Relaxed structures: BaPdTe

In BaPdTe, a fraction x of the Pd atoms was replaced by Pt. Every composition used one cell of 12 atoms with 4 of these sites, and the atoms and the lattice relaxed.

BaPdTe (I41md), relaxed in PBEsol:
{"group": "I4_1md", "cell": {"a": 4.592, "c": 16.117}, "sites": [["Ba", "4a", 0, 0, 0.9999], ["Pd", "4a", 0, 0, 0.4173], ["Te", "4a", 0, 0, 0.5838]]}

BaPdTe (I41md), relaxed in HISS:
{"group": "I4_1md", "cell": {"a": 4.646, "c": 16.389}, "sites": [["Ba", "4a", 0, 0, 0.9996], ["Pd", "4a", 0, 0, 0.4177], ["Te", "4a", 0, 0, 0.5837]]}

BaPdTe (I41md), relaxed in HSE06:
{"group": "I4_1md", "cell": {"a": 4.651, "c": 16.362}, "sites": [["Ba", "4a", 0, 0, 0.9998], ["Pd", "4a", 0, 0, 0.4175], ["Te", "4a", 0, 0, 0.5838]]}

Ba4Pd3PtTe4 (C2), relaxed in r2SCAN:
{"group": "C2", "cell": {"a": 6.591, "b": 16.288, "c": 6.591, "beta": 90.11}, "sites": [["Ba", "2a", 0, 0.9993, 0], ["Ba", "2b", 0, 0.4994, 0.5], ["Ba", "4c", 0.248, 0.2508, 0.7508], ["Pd", "2b", 0, 0.9162, 0.5], ["Pd", "4c", 0.2498, 0.6672, 0.7515], ["Pt", "2a", 0, 0.4175, 0], ["Te", "2a", 0, 0.5839, 0], ["Te", "2b", 0, 0.0839, 0.5], ["Te", "4c", 0.2497, 0.3341, 0.2492]]}

Ba4Pd3PtTe4 (C2), relaxed in HISS:
{"group": "C2", "cell": {"a": 6.569, "b": 16.296, "c": 6.57, "beta": 90.2}, "sites": [["Ba", "2a", 0, 0.9993, 0], ["Ba", "2b", 0, 0.4993, 0.5], ["Ba", "4c", 0.2485, 0.2505, 0.7503], ["Pd", "2b", 0, 0.9162, 0.5], ["Pd", "4c", 0.2499, 0.1675, 0.2479], ["Pt", "2a", 0, 0.418, 0], ["Te", "2a", 0, 0.5833, 0], ["Te", "2b", 0, 0.0838, 0.5], ["Te", "4c", 0.2486, 0.3343, 0.248]]}

Ba4Pd3PtTe4 (C2), relaxed in HSE06:
{"group": "C2", "cell": {"a": 6.576, "b": 16.284, "c": 6.576, "beta": 90.16}, "sites": [["Ba", "2a", 0, 0.9993, 0], ["Ba", "2b", 0, 0.4993, 0.5], ["Ba", "4c", 0.2482, 0.2506, 0.7505], ["Pd", "2b", 0, 0.9163, 0.5], ["Pd", "4c", 0.25, 0.1673, 0.2483], ["Pt", "2a", 0, 0.4178, 0], ["Te", "2a", 0, 0.5836, 0], ["Te", "2b", 0, 0.0839, 0.5], ["Te", "4c", 0.2492, 0.3342, 0.2486]]}

Ba2PdPtTe2 (Pc), relaxed in r2SCAN:
{"group": "Pc", "cell": {"a": 6.591, "b": 6.592, "c": 8.756, "beta": 112.15}, "sites": [["Ba", "2a", 0.0016, 0.3755, 0.5002], ["Ba", "2a", 0.4981, 0.1258, 0.0004], ["Pd", "2a", 0.9162, 0.1258, 0.8322], ["Pt", "2a", 0.418, 0.3775, 0.3349], ["Te", "2a", 0.0846, 0.1263, 0.1684], ["Te", "2a", 0.5837, 0.3753, 0.6683]]}

Ba2PdPtTe2 (Pc), relaxed in HISS:
{"group": "Pc", "cell": {"a": 6.567, "b": 6.568, "c": 8.746, "beta": 112.06}, "sites": [["Ba", "2a", 0.0009, 0.375, 0.4999], ["Ba", "2a", 0.4985, 0.1252, 0.0001], ["Pd", "2a", 0.9164, 0.1264, 0.8322], ["Pt", "2a", 0.4181, 0.3779, 0.3359], ["Te", "2a", 0.0859, 0.1275, 0.1686], ["Te", "2a", 0.5823, 0.3765, 0.6677]]}

Ba2PdPtTe2 (Pc), relaxed in HSE06:
{"group": "Pc", "cell": {"a": 6.574, "b": 6.575, "c": 8.748, "beta": 112.09}, "sites": [["Ba", "2a", 0.0013, 0.3753, 0.4999], ["Ba", "2a", 0.4982, 0.1255, 0.0001], ["Pd", "2a", 0.9165, 0.1261, 0.8324], ["Pt", "2a", 0.4179, 0.3775, 0.3355], ["Te", "2a", 0.0852, 0.1268, 0.1684], ["Te", "2a", 0.5831, 0.376, 0.668]]}

Ba4PdPt3Te4 (C2), relaxed in r2SCAN:
{"group": "C2", "cell": {"a": 6.599, "b": 16.136, "c": 6.599, "beta": 90.09}, "sites": [["Ba", "2a", 0, 0.9988, 0], ["Ba", "2b", 0, 0.4986, 0.5], ["Ba", "4c", 0.2482, 0.7502, 0.2493], ["Pd", "2b", 0, 0.0841, 0.5], ["Pt", "2a", 0, 0.5831, 0], ["Pt", "4c", 0.2498, 0.3342, 0.2485], ["Te", "2a", 0, 0.4154, 0], ["Te", "2b", 0, 0.9154, 0.5], ["Te", "4c", 0.2496, 0.6657, 0.7507]]}

Ba4PdPt3Te4 (C2), relaxed in HISS:
{"group": "C2", "cell": {"a": 6.568, "b": 16.122, "c": 6.569, "beta": 90.19}, "sites": [["Ba", "2a", 0, 0.9992, 0], ["Ba", "2b", 0, 0.4991, 0.5], ["Ba", "4c", 0.249, 0.7504, 0.2502], ["Pd", "2b", 0, 0.0841, 0.5], ["Pt", "2a", 0, 0.582, 0], ["Pt", "4c", 0.2496, 0.8338, 0.7522], ["Te", "2a", 0, 0.4154, 0], ["Te", "2b", 0, 0.9152, 0.5], ["Te", "4c", 0.2483, 0.6661, 0.7522]]}

Ba4PdPt3Te4 (C2), relaxed in HSE06:
{"group": "C2", "cell": {"a": 6.577, "b": 16.132, "c": 6.577, "beta": 90.15}, "sites": [["Ba", "2a", 0, 0.9991, 0], ["Ba", "2b", 0, 0.499, 0.5], ["Ba", "4c", 0.2485, 0.7504, 0.2497], ["Pd", "2b", 0, 0.084, 0.5], ["Pt", "2a", 0, 0.5825, 0], ["Pt", "4c", 0.2498, 0.8338, 0.7517], ["Te", "2a", 0, 0.4155, 0], ["Te", "2b", 0, 0.9154, 0.5], ["Te", "4c", 0.249, 0.6659, 0.7514]]}

BaPtTe (I41md), relaxed in PBEsol:
{"group": "I4_1md", "cell": {"a": 4.602, "c": 15.925}, "sites": [["Ba", "4a", 0, 0, 0.0003], ["Pt", "4a", 0, 0, 0.4163], ["Te", "4a", 0, 0, 0.5845]]}

BaPtTe (I41md), relaxed in HISS:
{"group": "I4_1md", "cell": {"a": 4.645, "c": 16.036}, "sites": [["Ba", "4a", 0, 0, 0.0004], ["Pt", "4a", 0, 0, 0.4161], ["Te", "4a", 0, 0, 0.5846]]}

BaPtTe (I41md), relaxed in HSE06:
{"group": "I4_1md", "cell": {"a": 4.652, "c": 16.056}, "sites": [["Ba", "4a", 0, 0, 0.0004], ["Pt", "4a", 0, 0, 0.4161], ["Te", "4a", 0, 0, 0.5846]]}
